Relaxed structures: CuScO2

One point defect at a time was put into CuScO2: O vacancy; Cu vacancy; H interstitial. The perfect cell has 28 atoms. Its lattice was held, and the atoms relaxed.

A neutral O vacancy in CuScO2 (R-3m), 28-atom cell, relaxed in PBE (VASP):
{"group": "R3", "cell": {"a": 8.596, "c": 17.198}, "sites": [["Cu", "3a", 0, 0, 0.9792], ["Cu", "9b", 0.0511, 0.8162, 0.6691], ["Cu", "9b", 0.135, 0.4178, 0.9997], ["O", "3a", 0, 0, 0.1029], ["O", "9b", 0.0438, 0.8092, 0.5608], ["O", "9b", 0.0464, 0.8176, 0.7781], ["O", "9b", 0.1421, 0.4281, 0.1073], ["O", "9b", 0.144, 0.434, 0.8924], ["Sc", "3a", 0, 0, 0.5013], ["Sc", "9b", 0.0437, 0.8102, 0.1637], ["Sc", "9b", 0.1371, 0.4201, 0.5035]]}

A neutral Cu vacancy in CuScO2 (R-3m), 28-atom cell, spin-polarized, relaxed in PBE (VASP):
{"group": "R-3", "cell": {"a": 8.596, "c": 17.198}, "sites": [["Cu", "18f", 0.0399, 0.8144, 0.6666], ["O", "6c", 0, 0, 0.1107], ["O", "18f", 0.0448, 0.8084, 0.5602], ["O", "18f", 0.0482, 0.8084, 0.773], ["Sc", "3b", 0, 0, 0.5], ["Sc", "18f", 0.0481, 0.8156, 0.1627]]}

A neutral H interstitial in CuScO2 (R-3m), 28-atom cell, spin-polarized, relaxed in PBE (VASP):
{"group": "R3", "cell": {"a": 8.596, "c": 17.198}, "sites": [["Cu", "3a", 0, 0, 0.8552], ["Cu", "9b", 0.0462, 0.8102, 0.5218], ["Cu", "9b", 0.158, 0.4474, 0.8554], ["H", "3a", 0, 0, 0.1902], ["O", "3a", 0, 0, 0.7483], ["O", "3a", 0, 0, 0.962], ["O", "9b", 0.0467, 0.8092, 0.6288], ["O", "9b", 0.0471, 0.8094, 0.4148], ["O", "9b", 0.1402, 0.4258, 0.9638], ["O", "9b", 0.1428, 0.4274, 0.7471], ["Sc", "3a", 0, 0, 0.3547], ["Sc", "9b", 0.0478, 0.8098, 0.0214], ["Sc", "9b", 0.1423, 0.4288, 0.3557]]}
